Relaxed structures: Mg2ZrCu

In Mg2ZrCu, every Cu atom was replaced by Ag or Au. Each began in the structure of Mg2ZrCu, and the atoms and the lattice relaxed within its symmetry.

Mg2ZrCu (I4/mmm), relaxed in PBEsol (VASP):
{"group": "I4/mmm", "cell": {"a": 4.422, "c": 15.366}, "sites": [["Cu", "4d", 0, 0.5, 0.25], ["Mg", "4c", 0, 0.5, 0], ["Mg", "4e", 0, 0, 0.1443], ["Zr", "4e", 0, 0, 0.3501]]}

Mg2ZrCu (I4/mmm), relaxed in r2SCAN-L (VASP):
{"group": "I4/mmm", "cell": {"a": 4.444, "c": 15.366}, "sites": [["Cu", "4d", 0, 0.5, 0.25], ["Mg", "4c", 0, 0.5, 0], ["Mg", "4e", 0, 0, 0.1434], ["Zr", "4e", 0, 0, 0.3517]]}

Mg2ZrAg (I4/mmm), relaxed in PBEsol (VASP):
{"group": "I4/mmm", "cell": {"a": 4.931, "c": 13.086}, "sites": [["Ag", "4d", 0, 0.5, 0.25], ["Mg", "4c", 0, 0.5, 0], ["Mg", "4e", 0, 0, 0.1342], ["Zr", "4e", 0, 0, 0.3686]]}

Mg2ZrAu (I4/mmm), relaxed in PBEsol (VASP):
{"group": "I4/mmm", "cell": {"a": 4.946, "c": 12.848}, "sites": [["Au", "4d", 0, 0.5, 0.25], ["Mg", "4c", 0, 0.5, 0], ["Mg", "4e", 0, 0, 0.1319], ["Zr", "4e", 0, 0, 0.3645]]}

Mg2ZrAu (I4/mmm), relaxed in r2SCAN-L (VASP):
{"group": "I4/mmm", "cell": {"a": 4.983, "c": 12.871}, "sites": [["Au", "4d", 0, 0.5, 0.25], ["Mg", "4c", 0, 0.5, 0], ["Mg", "4e", 0, 0, 0.13], ["Zr", "4e", 0, 0, 0.3659]]}

Mg2ZrAu (I4/mmm), held on the lattice of Mg2ZrCu, relaxed in r2SCAN (VASP):
{"group": "I4/mmm", "cell": {"a": 4.45, "c": 15.421}, "sites": [["Au", "4d", 0, 0.5, 0.25], ["Mg", "4c", 0, 0.5, 0], ["Mg", "4e", 0, 0, 0.1369], ["Zr", "4e", 0, 0, 0.3634]]}

Mg2ZrAu (I4/mmm), held on the lattice of Mg2ZrCu, relaxed in PBEsol (VASP):
{"group": "I4/mmm", "cell": {"a": 4.422, "c": 15.366}, "sites": [["Au", "4d", 0, 0.5, 0.25], ["Mg", "4c", 0, 0.5, 0], ["Mg", "4e", 0, 0, 0.1374], ["Zr", "4e", 0, 0, 0.3635]]}
